Relaxed structures: BaCoP2O7

The amount of N in BaCoP2O7 was varied, by putting it in place of one O atom (site 2 of 7) in cells of 44 and 22 atoms. In each cell the atoms and the lattice relaxed.

N substituting for O (site 2 of 7) in BaCoP2O7 (P-1), 3.57% N, spin-polarized, relaxed in HSE06:
44
Lattice="-4.6209 -7.5126 0.1229 5.1299 -1.6265 7.3605 -0.876 5.8394 7.3647" pbc="T T T"
Co -0.902 -1.014 0.725
O 0.5 -1.331 2.204
O -3.547 -3.317 3.159
Ba -3.843 -6.115 3.322
Ba -0.939 -3.043 4.199
O -1.234 -5.836 4.353
O -0.701 -0.339 5.213
O 2.131 -0.246 5.206
O -3.245 -0.271 5.329
P -1.949 0.537 5.342
P -1.22 -6.924 5.392
O 0.595 2.746 5.518
O 1.263 -4.689 5.556
P 1.596 -3.733 6.644
O -2.253 -3.243 6.645
O 2.989 -3.123 6.565
Co 0.755 -0.607 6.631
P -3.677 -3.794 6.717
O 0.523 -2.615 6.748
O -1.18 -6.224 6.839
N -4.769 -2.597 6.807
O -1.86 1.24 6.784
O 1.5 -4.524 8.04
O 4.445 -0.588 8.017
O 0.834 2.936 8.003
O -0.909 -0.68 8.077
P 3.342 0.507 8.112
Co -1.109 -2.705 8.201
O -3.395 -0.165 8.192
O 1.959 -0.13 8.174
P -1.987 0.432 8.165
O -0.972 -6.05 9.33
O -1.692 1.375 9.273
P 0.875 3.637 9.45
P 1.579 -3.839 9.495
O 2.865 -3.029 9.539
O -2.465 -3.055 9.642
O 0.328 -2.965 9.625
O 0.873 2.535 10.477
Ba 0.581 -0.248 10.621
Ba 3.489 2.833 11.516
O 3.161 -0.003 11.662
O -0.824 -1.934 12.651
Co 0.54 -2.441 14.079

N substituting for O (site 2 of 7) in BaCoP2O7 (P-1), 3.57% N, spin-polarized, relaxed in PBEsol:
44
Lattice="-4.5018 -7.3274 0.0686 5.1025 -1.599 7.3103 -0.9375 5.8017 7.374" pbc="T T T"
Co -0.745 -0.957 0.591
O 0.572 -1.238 2.199
O -3.443 -3.182 3.148
Ba -3.792 -5.963 3.271
O -1.173 -5.692 4.232
Ba -0.878 -2.935 4.153
O -0.715 -0.297 5.189
O 2.021 -0.252 5.176
P -1.182 -6.766 5.302
O -3.282 -0.216 5.289
P -1.977 0.588 5.308
O 1.252 -4.609 5.474
O 0.629 2.619 5.54
O 2.991 -2.999 6.465
P 1.611 -3.644 6.556
O -2.185 -3.077 6.614
Co 0.699 -0.563 6.622
O -1.123 -6.019 6.737
P -3.604 -3.693 6.684
O 0.504 -2.526 6.675
O -1.88 1.331 6.747
N -4.752 -2.555 6.766
O 1.521 -4.447 7.955
O -0.896 -0.592 8.044
Co -1.03 -2.564 8.109
O 4.381 -0.546 8.063
O 1.868 -0.093 8.142
P -1.999 0.529 8.142
P 3.262 0.554 8.09
O 0.824 2.868 8.052
O -3.408 -0.078 8.198
O -0.951 -5.776 9.233
O -1.663 1.481 9.244
P 1.666 -3.703 9.388
O 2.995 -2.935 9.356
O 0.426 -2.789 9.524
P 0.873 3.648 9.47
O -2.313 -2.883 9.586
O 0.852 2.575 10.544
Ba 0.533 -0.17 10.576
Ba 3.485 2.847 11.486
O 3.127 0.079 11.561
O -0.856 -1.848 12.588
Co 0.472 -2.301 14.058

N substituting for O (site 2 of 7) in BaCoP2O7 (P-1), 3.57% N, spin-polarized, relaxed in r2SCAN:
44
Lattice="-4.589 -7.3525 0.0881 5.1489 -1.591 7.3709 -0.8715 5.7502 7.3782" pbc="T T T"
Co -0.877 -0.978 0.694
O 0.492 -1.297 2.197
O -3.516 -3.231 3.178
Ba -3.798 -5.998 3.279
Ba -0.919 -2.951 4.212
O -1.182 -5.709 4.289
O -0.662 -0.306 5.198
O 2.151 -0.281 5.198
P -1.174 -6.784 5.347
O -3.209 -0.284 5.296
P -1.929 0.553 5.311
O 1.324 -4.645 5.573
O 0.661 2.579 5.581
O -2.229 -3.149 6.647
O 3.008 -3.015 6.578
Co 0.765 -0.552 6.631
P -3.637 -3.754 6.724
P 1.628 -3.668 6.651
O 0.533 -2.564 6.746
O -1.86 1.286 6.744
O -1.142 -6.051 6.782
N -4.765 -2.594 6.802
O 1.547 -4.455 8.056
O -0.876 -0.61 8.063
O 4.455 -0.549 8.052
P -1.973 0.494 8.141
P 3.343 0.549 8.11
O 0.872 2.838 8.068
Co -1.075 -2.632 8.186
O -3.373 -0.127 8.176
O 1.966 -0.108 8.169
O -1.69 1.461 9.235
O -0.954 -5.814 9.268
P 1.622 -3.738 9.498
O 2.904 -2.909 9.518
P 0.889 3.594 9.489
O -2.432 -2.91 9.639
O 0.359 -2.873 9.617
Ba 0.609 -0.23 10.604
O 0.887 2.521 10.55
Ba 3.508 2.816 11.55
O 3.201 0.037 11.624
O -0.765 -1.878 12.641
Co 0.58 -2.379 14.087

N substituting for O (site 2 of 7) in BaCoP2O7 (P-1), 7.14% N, spin-polarized, relaxed in HSE06:
22
Lattice="5.2958 -0.0135 -0.0601 -0.7441 7.5298 -0.0501 -0.1661 -1.6456 7.425" pbc="T T T"
O 4.572 1.023 0.6
O 0.981 4.62 0.581
Co 3.689 6.488 0.627
O 2.077 1.504 0.728
P 3.474 2.12 0.696
O 3.768 3.055 1.81
P 1.05 5.317 2.03
O 2.342 6.119 2.08
O -0.191 6.201 2.167
O 1.046 4.211 3.054
Ba 0.737 1.42 3.221
Ba 3.661 4.485 4.09
O 3.326 1.64 4.251
O 4.591 -0.313 5.182
O 2.039 -0.232 5.285
P 3.342 0.566 5.303
O 0.539 2.807 5.521
O 2.332 4.314 6.511
P 0.911 3.765 6.6
Co 0.705 -0.778 6.67
O 3.426 1.278 6.74
N -0.174 4.968 6.714

N substituting for O (site 2 of 7) in BaCoP2O7 (P-1), 7.14% N, spin-polarized, relaxed in PBEsol:
22
Lattice="5.2484 -0.1032 -0.0602 -0.8632 7.3839 0.0282 -0.1377 -1.5312 7.3718" pbc="T T T"
Co 3.686 6.315 0.575
O 4.485 0.946 0.703
P 3.367 2.049 0.739
O 0.912 4.433 0.656
O 1.965 1.428 0.778
O 3.661 3.031 1.827
O 2.36 5.992 2.039
P 1.024 5.23 2.061
O -0.204 6.166 2.174
Ba 0.66 1.394 3.225
O 0.998 4.18 3.158
Ba 3.593 4.38 4.123
O 3.278 1.606 4.199
O 4.488 -0.386 5.167
O 1.921 -0.231 5.247
P 3.251 0.534 5.272
O 0.565 2.702 5.523
O 2.227 4.359 6.539
P 0.837 3.697 6.611
Co 0.605 -0.705 6.693
O 3.363 1.29 6.7
N -0.319 4.834 6.727
